Sc6In2GaN9 (P-31m)

This crystal was built from Sc2GaN3 (P-3m1; itself made from ScN by substitution) by replacing 66.7% of the Ga by In in an ordered pattern.

Method
Structure relaxed by PBE in the program VASP. Relaxed separately: the machine-learned potential PET-OMat-S+D3(BJ).

Computing times, on virtual CPUs of a shared server
Method | k-points | One run
PBE (VASP) | 4×4×3 | 3.5 min on 2 CPUs
PET-OMat-S+D3(BJ) | n/a | under 1 s on 1 CPU
One run is the wall time to compute the 18-atom cell from scratch, at fixed geometry with those k-points, plus any analysis of its bands, orbitals and charges, which differs between methods.

Structure
The crystal is trigonal (P-31m). Its primitive cell in extended XYZ format, in Å:
18
Lattice="4.8409 2.7949 0 0 -5.5898 0 0 0 -7.7752" pbc="T T T"
N 4.781 -0.897 -1.322
N 1.674 -0.897 -1.322
N 3.227 1.794 -1.322
N 0 0 -3.888
N 1.614 -2.795 -3.888
N 3.227 0 -3.888
N 1.674 0.897 -6.453
N 3.227 -1.794 -6.453
N 4.781 0.897 -6.453
Sc 1.621 0.927 -2.583
Sc 3.227 -1.855 -2.583
Sc 4.834 0.927 -2.583
Sc 4.834 -0.927 -5.192
Sc 1.621 -0.927 -5.192
Sc 3.227 1.855 -5.192
In 0 0 0
In 1.614 -2.795 0
Ga 3.227 0 0

Sc has 6 N at 2.22 to 2.31 Å; In has 6 N at 2.31 Å; Ga has 6 N at 2.23 Å.

Properties
Property | PBE | PET-OMat-S+D3(BJ)
Band gap (eV) | 0.98 | n/a
Formation energy (eV/atom) | −1.168 | −1.382
Volume per atom (Å³) | 11.69 | 11.38
Bulk modulus (GPa) | n/a | 198
Harmonic-mean electron mass (m_e) | 0.494 | n/a

In PBE the gap is indirect; the valence edge is mainly N p; the conduction edge is mainly Sc d.

Stability
At 0 K, PET-OMat-S+D3(BJ) finds no imaginary vibration in a supercell of 72 atoms. Its PBE energy of mixing from Sc2GaN3 and Sc2InN3 in the P-3m1 structure is +10 meV/atom.